Relaxed structures: SiO2

A uniaxial stress strained SiO2 along [0001]. Positive strain is tensile. The atoms and the rest of the lattice relaxed, so that the only stress is the imposed one.

SiO2 (P3221), relaxed in PBE (VASP):
{"group": "P3_221", "cell": {"a": 5.029, "c": 5.518}, "sites": [["O", "6c", 0.161, 0.7461, 0.5371], ["Si", "3a", 0, 0.4774, "1/3"]]}

SiO2 (P3221), +1% uniaxial strain along [0001], relaxed in PBE (VASP):
{"group": "P3_221", "cell": {"a": 5.022, "c": 5.573}, "sites": [["O", "6c", 0.1638, 0.7486, 0.5344], ["Si", "3a", 0, 0.479, "1/3"]]}

SiO2 (P3221), +2% uniaxial strain along [0001], relaxed in PBE (VASP):
{"group": "P3_221", "cell": {"a": 5.018, "c": 5.628}, "sites": [["O", "6c", 0.1679, 0.7524, 0.5309], ["Si", "3a", 0, 0.481, "1/3"]]}

SiO2 (P3221), +3% uniaxial strain along [0001], relaxed in PBE (VASP):
{"group": "P3_221", "cell": {"a": 5.017, "c": 5.683}, "sites": [["O", "6c", 0.1736, 0.7578, 0.5262], ["Si", "3a", 0, 0.4839, "1/3"]]}

SiO2 (P3221), +3% uniaxial strain along [0001], other dimensions held, relaxed in PBE (VASP):
{"group": "P3_221", "cell": {"a": 5.029, "c": 5.683}, "sites": [["O", "6c", 0.1768, 0.7607, 0.5241], ["Si", "3a", 0, 0.4853, "1/3"]]}
